Computed properties of BaRuPtO6 (P-31m)

This crystal was derived from BaRuPtO6 (P312) by rearranging the Ru and Pt atoms into a pattern of space group P-31m.

Structure relaxed by r2SCAN in the program VASP. Relaxed separately: the machine-learned potential SevenNet-l3i5.

Computing times, on virtual CPUs of a shared AMD EPYC server
Method | k-points | One run
r2SCAN (VASP) | 7×7×3 | not given
r2SCAN (GPAW) | 7×7×3 | 25 min on 8 CPUs
TM (VASP) | 7×7×3 | not given
SevenNet-l3i5 | n/a | under 1 s on 1 CPU
PBEsol+DMFT (w2dynamics) | 8×8×4 | not given
One run is the wall time to compute the 18-atom cell from scratch, at fixed geometry with those k-points, plus any analysis of its bands, orbitals and charges, which differs between methods. DMFT's k-points and times are for primitive cells, which can have fewer atoms, and one run covers its bands and all the iterations of its loop.

The density of states is a broadened average over interpolated bands, and can be 20% or more from the value at the Fermi level itself.

data_BaRuPtO6
_symmetry_space_group_name_H-M 'P-31m'
_symmetry_Int_Tables_number 162
_cell_length_a 5.294
_cell_length_b 5.294
_cell_length_c 11.174
_cell_angle_alpha 90
_cell_angle_beta 90
_cell_angle_gamma 120
loop_
_atom_site_label
_atom_site_fract_x
_atom_site_fract_y
_atom_site_fract_z
O1 0 0.6086 0.0919
O2 0 0.3792 0.402
Ru1 0.3333 0.6667 0
Pt1 0.3333 0.6667 0.5
Ba1 0 0 0.2536

Property | Method and value
Formation energy (eV/atom) | r2SCAN gives −1.400, SevenNet-l3i5 gives −1.246
Volume per atom (Å³) | r2SCAN gives 15.07, SevenNet-l3i5 gives 15.40
Bulk modulus (GPa) | SevenNet-l3i5 gives 81
Density of states within 0.4 eV of E_F (states/eV per atom) | r2SCAN gives 0.60

It has no band gap in r2SCAN, and the states at the Fermi level are mainly O p, Ru d and Pt d. The hybrid HSE06 in the program VASP has no result, as it failed a test of convergence. Dynamical mean-field theory (PBEsol+DMFT in w2dynamics; U = 4.8 eV and J = 0.62 eV on Ru d; a static U of 8 eV on O p) describes the paramagnet at 600 K. Such results depend on U and J, and some true Mott insulators stay metals. The paramagnet is a Fermi liquid. It has a mass enhancement of 1.1 and no large unscreened d moment.

At 0 K, SevenNet-l3i5 finds no imaginary vibration in a supercell of 72 atoms. In r2SCAN another ordering, of space group P312, lies 37 meV/atom lower.